Relaxed structures from a DFT study of interstitial N in GeAsSe (Pnna)

They can include metastable forms and reference structures, such as a clean host or a free molecule. Learned potentials proposed many of the starting structures, and made any amorphous part.

A periodic cell (As16Ge16NSe16, charge -3), relaxed in r2SCAN+rVV10:
49
Lattice="10.1717 0 0 0 10.1885 0 0 0 11.9088" pbc="T T T"
Se 7.24 1.542 1.173
As 5.029 4.069 1.212
Se 5.459 8.674 1.211
As 3.185 5.702 1.345
Se 1.963 1.623 1.365
As 9.737 4.313 1.409
As 8.063 6.08 1.452
Se 0.469 8.616 1.475
Ge 6.33 0.058 2.745
Ge 8.808 2.419 2.816
Ge 3.397 2.916 2.803
N 2.641 4.682 2.791
Ge 4.011 7.642 2.784
Ge 1.21 0.093 3.042
Ge 6.419 5.071 2.959
Ge 9.148 7.601 3.003
Ge 0.897 4.633 3.466
As 4.673 1.135 4.247
As 3.104 9.402 4.344
As 7.886 9.188 4.369
Se 7.343 3.522 4.461
Se 5.349 6.563 4.463
As 9.625 0.745 4.706
Se 0.294 6.559 4.714
Se 1.709 2.933 4.911
As 0.481 9.476 7.079
Se 4.725 3.562 7.323
Se 8.038 6.592 7.281
Se 2.765 6.66 7.348
As 2.26 0.932 7.443
As 7.169 0.949 7.436
Se 9.763 3.538 7.357
As 5.482 9.303 7.46
Ge 3.754 5.134 8.813
Ge 8.992 10.183 8.81
Ge 1.112 2.542 8.903
Ge 8.946 5.1 8.926
Ge 6.62 7.645 8.862
Ge 6.131 2.57 8.974
Ge 1.285 7.729 9.031
Ge 3.812 10.127 9.119
As 5.476 6.049 10.345
As 2.184 4.132 10.44
As 7.174 4.277 10.421
Se 8.121 8.629 10.416
Se 9.868 1.458 10.471
Se 4.762 1.526 10.615
As 0.454 5.844 10.57
Se 3.049 8.492 10.623

A periodic cell (As16Ge16NSe16, charge -1), relaxed in r2SCAN+rVV10:
49
Lattice="10.1717 0 0 0 10.1885 0 0 0 11.9088" pbc="T T T"
Se 0.767 7.665 0.908
Se 5.524 8.644 1.311
Se 2.009 1.477 1.38
Se 7.422 1.526 1.409
As 3.016 5.899 1.441
As 4.787 4.078 1.536
As 9.773 4.334 1.614
As 8.149 6.163 1.639
N 0.023 8.905 2.131
Ge 4.007 7.651 2.849
Ge 6.38 0.006 2.888
Ge 3.542 2.489 2.929
Ge 1.092 10.162 2.992
Ge 8.724 2.626 3.076
Ge 6.379 5.125 3.093
Ge 1.333 5.197 3.107
Ge 9.124 7.823 3.233
As 4.616 0.853 4.405
As 2.919 9.236 4.4
As 9.716 0.988 4.61
Se 2.224 3.56 4.602
Se 5.367 6.693 4.559
As 7.934 9.423 4.647
Se 7.255 3.597 4.678
Se 0.455 6.695 4.724
Se 7.947 6.716 7.25
Se 4.796 3.535 7.304
Se 9.773 3.525 7.258
Se 3.016 6.745 7.257
As 2.204 0.968 7.474
As 7.277 0.969 7.541
As 0.467 9.386 7.456
As 5.545 9.389 7.517
Ge 8.89 5.14 8.728
Ge 3.867 5.146 8.76
Ge 1.061 2.609 8.907
Ge 1.561 7.712 8.879
Ge 6.177 2.616 9.023
Ge 6.618 7.716 8.964
Ge 8.971 0.04 9.09
Ge 3.861 0.085 9.082
As 2.153 4.288 10.319
As 0.433 6.026 10.265
As 7.25 4.337 10.427
As 5.488 6.051 10.384
Se 4.729 1.646 10.644
Se 9.85 1.635 10.592
Se 8.13 8.606 10.581
Se 2.911 8.71 10.561

A periodic cell (As16Ge16NSe16, charge +1), relaxed in r2SCAN+rVV10:
49
Lattice="10.1717 0 0 0 10.1885 0 0 0 11.9088" pbc="T T T"
Se 7.228 1.565 1.341
Se 0.379 8.506 1.332
Se 5.43 8.582 1.27
Se 2.141 1.57 1.381
As 4.68 4.126 1.632
As 9.773 4.17 1.583
As 2.95 5.867 1.554
As 7.997 5.865 1.607
Ge 1.236 10.131 2.83
Ge 6.317 10.145 2.807
Ge 4.031 7.59 2.925
Ge 8.668 2.488 3.002
Ge 9.093 7.578 2.986
Ge 3.549 2.489 3.068
Ge 6.343 5.016 3.211
Ge 1.259 5.067 3.187
As 9.73 0.805 4.438
As 2.911 9.22 4.394
As 7.974 9.239 4.404
As 4.658 0.793 4.453
Se 5.465 6.697 4.603
Se 2.152 3.501 4.711
Se 7.302 3.462 4.703
Se 0.332 6.652 4.67
Se 3.133 6.749 7.098
Se 4.797 3.478 7.225
Se 7.787 6.594 7.185
Se 9.753 3.616 7.335
As 0.484 9.31 7.412
As 2.148 0.976 7.467
As 5.538 9.391 7.559
As 7.323 0.915 7.664
Ge 3.935 5.146 8.632
Ge 8.579 5.061 8.786
Ge 1.785 7.689 8.772
Ge 6.559 7.627 8.908
Ge 6.063 2.537 9.027
Ge 1.068 2.684 8.954
Ge 9.11 0.005 9.113
Ge 3.795 0.108 9.094
N 1.176 6.208 9.74
As 2.102 4.621 10.235
As 5.406 6.023 10.389
As 7.048 4.192 10.461
Se 8.317 8.354 10.513
Se 9.912 1.615 10.646
Se 4.542 1.717 10.636
As 9.747 6.197 10.646
Se 2.979 8.661 10.551

A periodic cell (As16Ge16NSe16, charge +3), relaxed in r2SCAN+rVV10:
49
Lattice="10.1717 0 0 0 10.1885 0 0 0 11.9088" pbc="T T T"
Se 2.172 1.595 1.326
Se 7.3 1.58 1.318
Se 0.438 8.521 1.319
Se 5.604 8.525 1.287
As 4.764 4.154 1.549
As 3.015 5.886 1.509
As 9.875 4.189 1.567
As 8.122 5.908 1.627
Ge 1.325 10.148 2.795
Ge 6.435 10.147 2.794
Ge 4.093 7.611 2.892
Ge 3.637 2.502 2.975
Ge 8.761 2.493 2.961
Ge 9.198 7.624 3.009
Ge 6.381 5.035 3.176
Ge 1.358 5.077 3.17
As 4.737 0.818 4.376
As 9.838 0.847 4.419
As 2.995 9.245 4.369
As 8.082 9.289 4.418
Se 7.355 3.475 4.638
Se 5.462 6.653 4.606
Se 2.286 3.51 4.658
Se 0.419 6.645 4.667
Se 2.951 6.654 7.143
Se 7.738 6.612 7.15
Se 4.724 3.455 7.315
Se 9.829 3.63 7.276
As 2.131 0.978 7.534
As 0.45 9.328 7.458
As 5.474 9.402 7.574
As 7.246 0.931 7.669
Ge 8.37 4.893 8.565
Ge 3.833 5.13 8.706
Ge 1.693 7.69 8.84
Ge 6.498 7.632 8.912
Ge 0.998 2.657 9.013
Ge 9.034 0.03 9.113
Ge 5.986 2.497 9.1
Ge 3.755 0.076 9.17
N 0.964 6.192 9.812
As 1.981 4.637 10.323
As 5.361 6.04 10.406
As 7.013 4.209 10.497
Se 8.235 8.394 10.532
As 9.511 6.173 10.593
Se 2.973 8.566 10.602
Se 9.783 1.649 10.669
Se 4.507 1.665 10.743

A periodic cell (As16Ge16NSe16, charge -2, atomic moments summing to 0.6 μB), relaxed in r2SCAN+rVV10:
49
Lattice="10.1717 0 0 0 10.1885 0 0 0 11.9088" pbc="T T T"
Se 0.649 7.731 0.858
Se 5.498 8.64 1.317
Se 1.985 1.481 1.382
Se 7.363 1.52 1.389
As 3.003 5.909 1.411
As 4.763 4.085 1.532
As 9.717 4.36 1.533
As 8.112 6.209 1.584
N 10.137 8.937 2.141
Ge 6.354 0.018 2.895
Ge 3.513 2.51 2.929
Ge 3.988 7.641 2.864
Ge 8.749 2.607 3.024
Ge 1.275 5.216 3.02
Ge 1.057 10.177 2.997
Ge 6.382 5.126 3.074
Ge 9.077 7.833 3.24
As 4.589 0.877 4.41
As 2.898 9.253 4.387
Se 2.178 3.603 4.574
Se 7.265 3.574 4.636
Se 5.325 6.65 4.57
As 9.712 0.978 4.662
Se 0.431 6.692 4.686
As 7.918 9.435 4.663
Se 4.858 3.569 7.322
Se 9.831 3.571 7.286
Se 2.966 6.73 7.333
Se 8.003 6.691 7.3
As 0.507 9.407 7.346
As 2.233 0.966 7.447
As 7.294 0.974 7.533
As 5.564 9.381 7.493
Ge 3.877 5.133 8.797
Ge 8.96 5.14 8.826
Ge 1.11 2.583 8.895
Ge 9.013 0.009 9.027
Ge 6.227 2.614 9.034
Ge 1.5 7.723 8.981
Ge 6.62 7.712 8.965
Ge 3.892 0.084 9.075
As 2.227 4.184 10.361
As 0.513 5.888 10.394
As 5.519 6.049 10.407
As 7.274 4.327 10.47
Se 9.875 1.612 10.551
Se 4.758 1.659 10.639
Se 8.132 8.606 10.573
Se 2.994 8.731 10.591

A periodic cell (As16Ge16NSe16, atomic moments summing to 0.6 μB), relaxed in r2SCAN+rVV10:
49
Lattice="10.1717 0 0 0 10.1885 0 0 0 11.9088" pbc="T T T"
Se 0.799 7.646 0.875
Se 2.041 1.427 1.345
Se 5.502 8.576 1.318
Se 7.319 1.553 1.359
As 4.734 4.105 1.553
As 9.765 4.282 1.615
As 2.95 5.904 1.56
As 8.112 6.09 1.65
N 0.154 8.728 2.196
Ge 6.361 10.172 2.846
Ge 3.521 2.463 2.939
Ge 4.028 7.635 2.932
Ge 8.684 2.576 3.025
Ge 1.129 10.147 2.97
Ge 6.362 5.098 3.141
Ge 1.267 5.11 3.2
Ge 9.101 7.726 3.267
As 4.636 0.844 4.401
As 2.917 9.246 4.431
As 9.731 0.967 4.556
Se 2.205 3.488 4.643
Se 5.38 6.659 4.625
As 7.938 9.408 4.59
Se 7.244 3.522 4.664
Se 0.391 6.632 4.795
Se 9.807 3.551 7.242
Se 3.046 6.793 7.237
Se 7.928 6.752 7.25
Se 4.826 3.597 7.29
As 2.219 1.006 7.447
As 0.466 9.43 7.435
As 5.557 9.412 7.517
As 7.284 0.995 7.555
Ge 8.89 5.165 8.691
Ge 3.882 5.189 8.75
Ge 1.588 7.768 8.842
Ge 1.091 2.64 8.894
Ge 6.184 2.651 9.011
Ge 6.623 7.75 8.982
Ge 3.869 0.126 9.065
Ge 8.988 0.09 9.089
As 0.445 6.07 10.182
As 2.155 4.339 10.306
As 7.279 4.358 10.409
As 5.511 6.069 10.387
Se 2.925 8.758 10.549
Se 4.704 1.706 10.621
Se 9.861 1.699 10.58
Se 8.117 8.678 10.595

A periodic cell (As16Ge16NSe16, charge +2, atomic moments summing to 0.6 μB), relaxed in r2SCAN+rVV10:
49
Lattice="10.1717 0 0 0 10.1885 0 0 0 11.9088" pbc="T T T"
Se 2.153 1.568 1.349
Se 7.269 1.573 1.34
Se 0.394 8.507 1.328
Se 5.51 8.558 1.269
As 2.982 5.872 1.533
As 4.727 4.14 1.596
As 9.825 4.175 1.587
As 8.06 5.878 1.624
Ge 1.274 10.132 2.812
Ge 6.378 10.138 2.799
Ge 4.067 7.596 2.904
Ge 3.598 2.484 3.007
Ge 8.719 2.487 2.994
Ge 9.139 7.591 3.006
Ge 6.373 5.017 3.204
Ge 1.313 5.069 3.185
As 4.702 0.805 4.41
As 9.789 0.822 4.439
As 2.959 9.233 4.372
As 8.03 9.264 4.414
Se 5.457 6.665 4.606
Se 2.239 3.498 4.679
Se 7.326 3.451 4.685
Se 0.38 6.651 4.673
Se 3.062 6.708 7.121
Se 7.749 6.605 7.159
Se 4.753 3.464 7.28
Se 9.801 3.628 7.303
As 0.477 9.337 7.433
As 2.155 0.992 7.496
As 5.493 9.405 7.563
As 7.277 0.929 7.66
Ge 8.479 4.991 8.675
Ge 3.888 5.142 8.677
Ge 1.749 7.704 8.796
Ge 6.52 7.635 8.901
Ge 1.029 2.667 8.986
Ge 9.063 0.018 9.104
Ge 3.771 0.095 9.143
Ge 6.024 2.517 9.067
N 1.054 6.207 9.739
As 2.028 4.643 10.273
As 5.394 6.034 10.401
As 7.036 4.198 10.481
Se 8.261 8.384 10.52
As 9.623 6.202 10.603
Se 2.97 8.612 10.586
Se 9.833 1.631 10.655
Se 4.535 1.682 10.7

A periodic cell (As16Ge16NSe16, charge +3), relaxed in r2SCAN+rVV10:
49
Lattice="10.1717 0 0 0 10.1885 0 0 0 11.9088" pbc="T T T"
Se 0.086 8.774 1.041
Se 2.383 1.375 1.303
Se 5.284 8.821 1.345
Se 7.173 1.681 1.407
As 3.123 5.764 1.355
As 4.892 4.052 1.508
As 9.829 4.159 1.541
As 8.071 5.878 1.489
Ge 9.001 7.756 2.74
Ge 1.109 10.124 2.671
Ge 4.008 7.496 2.839
Ge 6.229 0.137 2.901
Ge 3.732 2.427 2.937
Ge 8.686 2.58 3.034
Ge 1.455 5.008 2.98
Ge 6.418 5.08 3.158
N 4.782 1.056 3.881
As 2.359 8.675 4.255
As 9.747 0.856 4.387
Se 0.634 6.91 4.384
As 7.933 9.314 4.42
Se 2.307 3.431 4.583
Se 5.411 6.685 4.569
Se 7.439 3.665 4.723
As 4.406 1.014 5.644
Se 4.891 3.621 7.119
Se 8.082 6.7 7.109
Se 9.831 3.5 7.171
Se 2.891 6.653 7.19
As 7.303 0.981 7.381
As 0.378 9.223 7.444
As 5.507 9.456 7.397
As 2.066 0.829 7.535
Ge 8.933 5.117 8.649
Ge 3.741 5.03 8.665
Ge 6.566 7.558 8.709
Ge 0.974 2.556 8.91
Ge 6.19 2.591 8.86
Ge 1.54 7.616 8.897
Ge 8.887 10.167 9.015
Ge 3.807 0.032 9.076
As 5.436 5.969 10.19
As 2.101 4.202 10.328
As 7.234 4.288 10.264
As 0.385 5.976 10.292
Se 7.725 8.704 10.439
Se 9.726 1.568 10.541
Se 4.707 1.686 10.487
Se 2.987 8.577 10.534

A periodic cell (As16Ge16NSe16, charge +1), relaxed in r2SCAN+rVV10:
49
Lattice="10.1717 0 0 0 10.1885 0 0 0 11.9088" pbc="T T T"
Se 7.193 1.664 1.225
Se 0.379 8.684 1.221
Se 2.243 1.591 1.274
Se 5.522 8.617 1.317
As 9.813 4.469 1.419
As 7.984 6.12 1.438
As 4.784 4.186 1.572
As 3.123 5.984 1.556
Ge 1.34 0.002 2.753
Ge 6.371 0.085 2.784
Ge 8.777 2.536 2.753
Ge 9.132 7.75 2.871
Ge 3.588 2.571 2.977
Ge 4.157 7.674 3.01
Ge 6.444 5.139 3.125
Ge 1.355 5.209 3.088
As 9.834 0.955 4.309
As 8.075 9.401 4.344
As 4.695 0.921 4.412
As 2.968 9.319 4.398
Se 7.61 3.639 4.514
Se 0.356 6.759 4.548
Se 2.116 3.558 4.578
Se 5.537 6.679 4.67
Se 7.94 6.66 7.174
Se 4.634 3.46 7.29
Se 9.931 3.586 7.344
Se 2.606 6.43 7.266
As 7.157 0.885 7.406
As 5.412 9.274 7.381
As 2.037 0.824 7.536
As 0.232 9.308 7.452
Ge 8.916 5.212 8.742
Ge 3.724 5.023 8.805
Ge 1.161 7.512 8.837
Ge 6.51 7.636 8.829
Ge 6.091 2.498 8.914
Ge 1.008 2.481 9.047
Ge 3.722 10.014 9.039
Ge 8.752 0.015 9.064
N 0.015 6.247 9.71
As 7.2 4.27 10.326
As 5.435 5.999 10.29
As 2.449 3.787 10.54
Se 2.681 8.395 10.501
Se 7.801 8.653 10.54
Se 4.767 1.34 10.55
Se 9.651 1.57 10.611
As 0.947 5.645 11.224

A periodic cell (As16Ge16NSe16, charge -2, atomic moments summing to 0.6 μB), relaxed in r2SCAN+rVV10:
49
Lattice="10.1717 0 0 0 10.1885 0 0 0 11.9088" pbc="T T T"
As 3.161 5.423 0.856
Se 7.376 1.412 1.294
Se 5.223 8.502 1.317
Se 2.068 1.643 1.445
As 4.937 3.9 1.435
Se 0.308 8.708 1.353
As 9.993 4.395 1.544
As 8.108 5.994 1.488
N 2.702 6.382 2.417
Ge 6.282 10.12 2.781
Ge 1.224 0.01 2.942
Ge 8.806 2.527 2.914
Ge 3.634 2.559 2.998
Ge 6.392 5.066 3.01
Ge 9.081 7.682 2.969
Ge 3.883 7.631 3.094
Ge 1.375 5.369 3.237
As 7.919 9.257 4.437
As 9.665 0.808 4.527
As 4.669 0.857 4.454
Se 7.33 3.536 4.547
As 2.894 9.325 4.531
Se 5.45 6.594 4.592
Se 2.315 3.693 4.654
Se 0.259 6.814 4.738
Se 9.722 3.503 7.221
Se 2.9 6.675 7.235
Se 4.774 3.5 7.309
Se 8.01 6.642 7.295
As 2.135 0.872 7.446
As 0.385 9.325 7.402
As 7.231 0.929 7.517
As 5.504 9.342 7.465
Ge 1.028 2.543 8.83
Ge 3.815 5.112 8.753
Ge 8.882 5.054 8.815
Ge 1.438 7.621 8.903
Ge 6.565 7.643 8.898
Ge 6.132 2.545 9.021
Ge 3.791 10.177 9.073
Ge 8.915 10.176 9.062
As 2.142 4.153 10.301
As 7.166 4.274 10.441
As 0.421 5.89 10.398
As 5.444 6.039 10.393
Se 9.832 1.592 10.547
Se 4.691 1.542 10.63
Se 2.92 8.558 10.553
Se 8.003 8.584 10.561

A periodic cell (As16Ge16NSe16, charge -3), relaxed in r2SCAN+rVV10:
49
Lattice="10.1717 0 0 0 10.1885 0 0 0 11.9088" pbc="T T T"
As 3.225 5.466 0.832
Se 7.369 1.399 1.302
Se 5.204 8.561 1.331
As 4.916 3.85 1.42
As 9.976 4.477 1.377
As 8.06 6.038 1.421
Se 0.29 8.728 1.412
Se 2.016 1.583 1.497
N 2.713 6.416 2.376
Ge 6.294 10.146 2.806
Ge 8.932 2.498 2.904
Ge 3.59 2.551 3
Ge 6.413 5.018 2.966
Ge 9.029 7.664 2.971
Ge 1.343 5.392 3.117
Ge 3.899 7.635 3.1
Ge 1.175 10.183 3.065
As 4.657 0.878 4.465
Se 7.36 3.533 4.518
As 7.874 9.204 4.472
Se 2.246 3.729 4.597
Se 5.453 6.537 4.556
As 2.919 9.302 4.572
As 9.611 0.745 4.689
Se 0.224 6.749 4.699
As 0.431 9.42 7.227
Se 4.774 3.544 7.336
Se 9.723 3.541 7.298
Se 8.079 6.595 7.347
Se 2.854 6.665 7.262
As 2.172 0.941 7.416
As 5.526 9.344 7.431
As 7.221 0.973 7.495
Ge 3.784 5.141 8.785
Ge 1.058 2.547 8.854
Ge 1.306 7.641 8.919
Ge 6.587 7.644 8.867
Ge 8.958 10.176 8.946
Ge 6.124 2.557 9.029
Ge 8.932 5.064 8.964
Ge 3.788 10.145 9.034
As 2.196 4.097 10.356
As 5.438 6.085 10.397
Se 9.848 1.537 10.517
As 7.123 4.281 10.486
Se 2.942 8.547 10.528
Se 8.058 8.597 10.489
Se 4.699 1.494 10.605
As 0.487 5.825 10.588

A periodic cell (As16Ge16NSe16, charge -1), relaxed in r2SCAN+rVV10:
49
Lattice="10.1717 0 0 0 10.1885 0 0 0 11.9088" pbc="T T T"
Se 2.129 1.526 1.306
As 9.815 4.274 1.303
Se 0.306 8.63 1.267
Se 5.434 8.615 1.264
Se 7.294 1.604 1.363
As 8.008 5.934 1.449
As 3.086 5.897 1.517
As 4.771 4.121 1.559
Ge 6.346 0.007 2.786
Ge 1.213 10.149 2.834
Ge 3.559 2.497 2.949
Ge 4.093 7.611 2.944
Ge 9.072 7.615 2.887
Ge 8.802 2.565 3.005
Ge 1.284 5.073 2.992
Ge 6.43 5.023 3.147
As 4.653 0.857 4.398
As 2.935 9.246 4.37
As 7.964 9.222 4.376
As 9.708 0.774 4.47
Se 0.341 6.623 4.514
Se 2.124 3.498 4.561
Se 5.499 6.652 4.603
Se 7.298 3.477 4.678
Se 7.915 6.733 7.122
Se 2.719 6.466 7.216
Se 4.674 3.478 7.316
As 7.193 0.935 7.41
Se 9.925 3.673 7.352
As 0.357 9.422 7.365
As 5.416 9.375 7.403
As 2.137 0.982 7.555
Ge 8.963 5.361 8.731
Ge 1.258 7.601 8.743
Ge 3.75 5.048 8.821
Ge 6.52 7.703 8.803
Ge 6.168 2.569 8.937
Ge 8.846 0.037 9.007
Ge 1.042 2.602 9.055
Ge 3.76 10.125 9.112
N 0.072 6.419 9.608
As 7.269 4.372 10.323
As 5.464 6.056 10.277
As 2.41 3.96 10.545
Se 2.749 8.354 10.472
Se 7.858 8.697 10.499
Se 4.851 1.449 10.595
Se 9.689 1.603 10.579
As 1.002 5.919 11.189

A periodic cell (As16Ge16NSe16, charge +3), relaxed in r2SCAN+rVV10:
49
Lattice="10.1717 0 0 0 10.1885 0 0 0 11.9088" pbc="T T T"
Se 7.154 1.63 1.181
Se 0.417 8.582 1.218
Se 2.224 1.617 1.325
Se 5.481 8.596 1.285
As 7.986 6.086 1.411
As 9.82 4.425 1.482
As 4.762 4.162 1.616
As 3.107 5.953 1.64
Ge 8.761 2.454 2.707
Ge 1.376 10.12 2.738
Ge 6.356 0.05 2.76
Ge 9.124 7.702 2.87
Ge 3.593 2.548 3.042
Ge 4.176 7.655 3.025
Ge 6.468 5.106 3.12
Ge 1.358 5.173 3.183
As 9.842 0.894 4.255
As 8.06 9.363 4.323
As 4.714 0.875 4.431
As 2.982 9.278 4.41
Se 7.629 3.57 4.473
Se 0.267 6.695 4.596
Se 2.136 3.527 4.662
Se 5.595 6.682 4.659
Se 4.906 3.644 7.056
Se 2.587 6.52 7.231
As 1.912 0.683 7.338
Se 9.8 3.672 7.299
Se 7.937 6.72 7.324
As 7.156 0.929 7.542
As 0.114 9.15 7.482
As 5.397 9.346 7.526
Ge 3.936 5.15 8.561
Ge 0.913 2.368 8.778
Ge 6.132 2.712 8.849
Ge 8.902 5.233 8.868
Ge 1.218 7.493 8.936
Ge 6.52 7.713 8.988
Ge 3.551 10.108 8.987
Ge 8.776 0.005 9.163
N 0.221 6.048 9.804
As 2.579 3.655 10.023
Se 4.279 1.889 10.442
As 5.376 6.038 10.353
As 7.177 4.331 10.456
Se 2.707 8.496 10.549
Se 9.78 1.601 10.597
Se 7.865 8.67 10.686
As 1.043 5.509 11.327

A periodic cell (As16Ge16NSe16, atomic moments summing to 0.6 μB), relaxed in r2SCAN+rVV10:
49
Lattice="10.1717 0 0 0 10.1885 0 0 0 11.9088" pbc="T T T"
As 3.386 5.742 0.826
Se 7.407 1.423 1.292
Se 2.07 1.632 1.342
Se 0.328 8.633 1.307
As 4.98 3.91 1.413
Se 5.283 8.435 1.392
As 9.93 4.279 1.618
As 8.111 5.947 1.56
N 2.686 6.33 2.422
Ge 1.22 0.005 2.832
Ge 6.299 10.127 2.779
Ge 3.589 2.573 2.914
Ge 8.724 2.528 2.976
Ge 9.107 7.677 2.977
Ge 6.355 5.066 3.071
Ge 3.862 7.608 3.17
Ge 1.347 5.309 3.286
As 4.671 0.918 4.379
As 7.941 9.279 4.423
As 9.719 0.844 4.455
As 2.872 9.391 4.484
Se 7.268 3.498 4.588
Se 2.329 3.649 4.653
Se 5.38 6.546 4.67
Se 0.298 6.805 4.743
Se 9.818 3.516 7.201
Se 4.719 3.445 7.276
Se 2.888 6.675 7.257
Se 7.972 6.684 7.26
As 2.127 0.869 7.507
As 7.231 0.87 7.523
As 0.37 9.3 7.503
As 5.467 9.308 7.477
Ge 3.801 5.066 8.723
Ge 8.9 5.078 8.715
Ge 1.021 2.549 8.894
Ge 1.488 7.644 8.928
Ge 6.572 7.652 8.914
Ge 6.129 2.524 8.967
Ge 3.805 0.004 9.102
Ge 8.892 10.184 9.131
As 2.105 4.221 10.33
As 7.239 4.23 10.346
As 5.496 5.941 10.284
As 0.38 5.965 10.327
Se 4.707 1.574 10.625
Se 9.769 1.645 10.583
Se 2.898 8.603 10.587
Se 7.943 8.607 10.612

A periodic cell (As16Ge16NSe16, charge +2, atomic moments summing to 0.6 μB), relaxed in r2SCAN+rVV10:
49
Lattice="10.1717 0 0 0 10.1885 0 0 0 11.9088" pbc="T T T"
Se 7.149 1.681 1.198
Se 0.355 8.671 1.196
Se 2.252 1.595 1.281
Se 5.529 8.614 1.326
As 9.81 4.496 1.43
As 7.962 6.155 1.415
As 4.776 4.19 1.607
As 3.122 5.987 1.587
Ge 8.764 2.534 2.707
Ge 1.344 10.167 2.727
Ge 6.352 0.109 2.786
Ge 9.104 7.776 2.869
Ge 3.573 2.576 3.003
Ge 4.161 7.679 3.025
Ge 1.346 5.233 3.114
Ge 6.458 5.157 3.128
As 9.844 0.972 4.265
As 8.061 9.433 4.345
As 4.679 0.922 4.431
As 2.958 9.313 4.395
Se 7.663 3.662 4.491
Se 0.328 6.793 4.546
Se 2.082 3.557 4.586
Se 5.54 6.682 4.683
Se 4.765 3.54 7.169
Se 7.966 6.67 7.248
Se 2.592 6.435 7.28
Se 9.911 3.611 7.356
As 5.415 9.248 7.406
As 1.971 0.726 7.464
As 7.165 0.863 7.461
As 0.172 9.189 7.452
Ge 3.811 5.024 8.724
Ge 8.915 5.197 8.816
Ge 6.12 2.571 8.855
Ge 1.175 7.477 8.9
Ge 6.527 7.644 8.888
Ge 1.006 2.405 8.959
Ge 3.664 10.003 8.991
Ge 8.783 10.18 9.107
N 0.091 6.153 9.785
As 5.431 5.991 10.305
As 2.54 3.668 10.391
As 7.195 4.26 10.388
Se 4.524 1.575 10.456
Se 2.704 8.409 10.522
Se 9.711 1.567 10.614
Se 7.803 8.675 10.602
As 1.003 5.578 11.296

A periodic cell (As16Ge16NSe16, charge +2, atomic moments summing to 0.6 μB), relaxed in r2SCAN+rVV10:
49
Lattice="10.1717 0 0 0 10.1885 0 0 0 11.9088" pbc="T T T"
Se 0.089 8.787 1.067
Se 2.266 1.439 1.243
As 3.087 5.848 1.325
Se 5.272 8.89 1.343
Se 7.196 1.723 1.369
As 4.855 4.13 1.427
As 9.825 4.216 1.523
As 8.056 5.923 1.482
Ge 1.099 10.161 2.68
Ge 3.683 2.491 2.817
Ge 4.004 7.55 2.824
Ge 8.969 7.801 2.761
Ge 6.194 0.24 2.897
Ge 8.696 2.615 3.006
Ge 1.446 5.063 2.97
Ge 6.389 5.09 3.12
N 4.744 1.192 3.776
As 2.345 8.695 4.261
As 9.731 0.893 4.392
Se 0.622 6.954 4.387
As 7.889 9.38 4.429
Se 2.326 3.46 4.546
Se 5.413 6.706 4.541
Se 7.435 3.69 4.695
As 4.387 1.283 5.561
Se 5.014 3.643 7.128
Se 9.846 3.479 7.175
Se 2.922 6.621 7.215
Se 8.05 6.674 7.209
As 7.27 0.822 7.429
As 5.479 9.279 7.407
As 2.091 0.761 7.521
As 0.366 9.178 7.469
Ge 3.798 5 8.68
Ge 8.94 5.06 8.685
Ge 6.555 7.572 8.839
Ge 1.006 2.493 8.878
Ge 6.229 2.503 8.881
Ge 1.535 7.564 8.909
Ge 3.83 10.123 9.061
Ge 8.882 10.096 9.076
As 2.142 4.133 10.302
As 7.275 4.199 10.309
As 0.423 5.898 10.304
As 5.474 5.885 10.254
Se 9.762 1.542 10.536
Se 4.678 1.639 10.463
Se 2.938 8.542 10.563
Se 7.862 8.579 10.557
